Relaxed structures: TaNb7N5

One point defect at a time was put into TaNb7N5: Nb vacancy (site 1 of 4); Nb vacancy (site 2 of 4); Nb vacancy (site 4 of 4). The perfect cell has 26 atoms. Its lattice was held, and the atoms relaxed.

A neutral Nb vacancy (site 1 of 4) in TaNb7N5 (Amm2), 26-atom cell, relaxed in r2SCAN:
25
Lattice="0 -6.1093 0 6.1353 0 0 0 0 8.7856" pbc="T T T"
Nb 1.562 -4.649 0.002
Nb 1.532 -1.546 0.001
Nb 0.059 -2.947 2.145
N 1.524 -4.556 2.21
N 4.601 -4.56 2.203
Ta 3.046 -3.046 2.225
N 4.545 -1.533 2.21
Nb 0.049 -0.066 2.246
Nb 3.008 -0.03 2.2
N 1.596 -1.553 2.272
N 6.126 -6.085 4.391
Nb 1.528 -4.669 4.398
Nb 4.551 -4.478 4.396
Nb 4.674 -1.476 4.392
N 1.595 -1.513 6.52
Nb 0.043 -0.068 6.537
N 1.526 -4.588 6.589
N 4.6 -4.576 6.585
Nb 0.069 -2.952 6.624
Nb 3.027 -3.034 6.559
N 4.548 -1.517 6.575
Ta 3.024 -0.024 6.589
Nb 4.562 -4.64 8.784
N 6.099 -3.102 8.779
Nb 4.592 -1.497 8.783

A neutral Nb vacancy (site 1 of 4) in TaNb7N5 (Amm2), 26-atom cell, relaxed in PBEsol:
25
Lattice="0 -6.0734 0 6.0981 0 0 0 0 8.7213" pbc="T T T"
Nb 1.548 -4.593 0.001
Nb 1.516 -1.532 0.001
Nb 0.054 -2.968 2.126
N 1.531 -4.541 2.194
N 4.562 -4.535 2.184
Ta 3.023 -3.012 2.217
N 1.556 -1.531 2.239
N 4.542 -1.524 2.195
Nb 0.035 -0.037 2.236
Nb 3 -0.034 2.186
Nb 1.51 -4.641 4.363
Nb 4.546 -4.482 4.362
Nb 4.643 -1.473 4.36
N 0.01 -0.005 4.359
N 1.533 -4.561 6.535
N 4.561 -4.546 6.538
Nb 3.012 -3.005 6.503
N 1.555 -1.503 6.489
N 4.544 -1.513 6.527
Nb 0.032 -0.037 6.484
Ta 3.009 -0.031 6.537
Nb 0.061 -2.97 6.584
Nb 4.542 -4.59 8.72
N 6.068 -3.067 8.716
Nb 4.558 -1.498 8.72

A neutral Nb vacancy (site 2 of 4) in TaNb7N5 (Amm2), 26-atom cell, relaxed in r2SCAN:
{"group": "Pmm2", "cell": {"a": 6.109, "b": 6.135, "c": 8.786}, "sites": [["N", "1a", 0, 0, 0.5089], ["N", "1c", 0.5, 0, 0.0013], ["N", "4i", 0.2477, 0.2534, 0.7497], ["N", "4i", 0.2512, 0.2527, 0.2487], ["Nb", "1a", 0, 0, 0.7547], ["Nb", "1b", 0, 0.5, 0.254], ["Nb", "1c", 0.5, 0, 0.253], ["Nb", "1c", 0.5, 0, 0.7488], ["Nb", "1d", 0.5, 0.5, 0.7495], ["Nb", "4i", 0.2494, 0.2586, 0.0043], ["Nb", "4i", 0.25, 0.2446, 0.4934], ["Ta", "1b", 0, 0.5, 0.747], ["Ta", "1d", 0.5, 0.5, 0.2465]]}

A neutral Nb vacancy (site 2 of 4) in TaNb7N5 (Amm2), 26-atom cell, relaxed in PBEsol:
{"group": "Pmm2", "cell": {"a": 6.073, "b": 6.098, "c": 8.721}, "sites": [["N", "1a", 0, 0, 0.5051], ["N", "1c", 0.5, 0, 0.0008], ["N", "4i", 0.2483, 0.2531, 0.7499], ["N", "4i", 0.2493, 0.2512, 0.2495], ["Nb", "1a", 0, 0, 0.7503], ["Nb", "1b", 0, 0.5, 0.2537], ["Nb", "1c", 0.5, 0, 0.249], ["Nb", "1c", 0.5, 0, 0.752], ["Nb", "1d", 0.5, 0.5, 0.7502], ["Nb", "4i", 0.249, 0.2457, 0.4943], ["Nb", "4i", 0.2507, 0.2571, 0.0044], ["Ta", "1b", 0, 0.5, 0.7478], ["Ta", "1d", 0.5, 0.5, 0.2473]]}

A neutral Nb vacancy (site 4 of 4) in TaNb7N5 (Amm2), 26-atom cell, relaxed in r2SCAN:
{"group": "Pmm2", "cell": {"a": 6.109, "b": 6.135, "c": 8.786}, "sites": [["N", "1a", 0, 0, 0.4987], ["N", "1c", 0.5, 0, 0.9961], ["N", "4i", 0.2478, 0.2549, 0.75], ["N", "4i", 0.2487, 0.2554, 0.2504], ["Nb", "1a", 0, 0, 0.2471], ["Nb", "1a", 0, 0, 0.7491], ["Nb", "1c", 0.5, 0, 0.2447], ["Nb", "1c", 0.5, 0, 0.745], ["Nb", "1d", 0.5, 0.5, 0.7548], ["Nb", "4i", 0.2498, 0.2445, 0.0076], ["Nb", "4i", 0.2633, 0.2459, 0.4935], ["Ta", "1b", 0, 0.5, 0.7606], ["Ta", "1d", 0.5, 0.5, 0.2464]]}

A neutral Nb vacancy (site 4 of 4) in TaNb7N5 (Amm2), 26-atom cell, relaxed in PBEsol:
{"group": "Pmm2", "cell": {"a": 6.073, "b": 6.098, "c": 8.721}, "sites": [["N", "1a", 0, 0, 0.499], ["N", "1c", 0.5, 0, 0.998], ["N", "4i", 0.247, 0.2565, 0.2506], ["N", "4i", 0.2486, 0.2538, 0.7505], ["Nb", "1a", 0, 0, 0.2511], ["Nb", "1a", 0, 0, 0.7457], ["Nb", "1c", 0.5, 0, 0.2426], ["Nb", "1c", 0.5, 0, 0.7504], ["Nb", "1d", 0.5, 0.5, 0.7504], ["Nb", "4i", 0.2503, 0.2467, 0.0067], ["Nb", "4i", 0.2594, 0.247, 0.494], ["Ta", "1b", 0, 0.5, 0.7565], ["Ta", "1d", 0.5, 0.5, 0.2479]]}
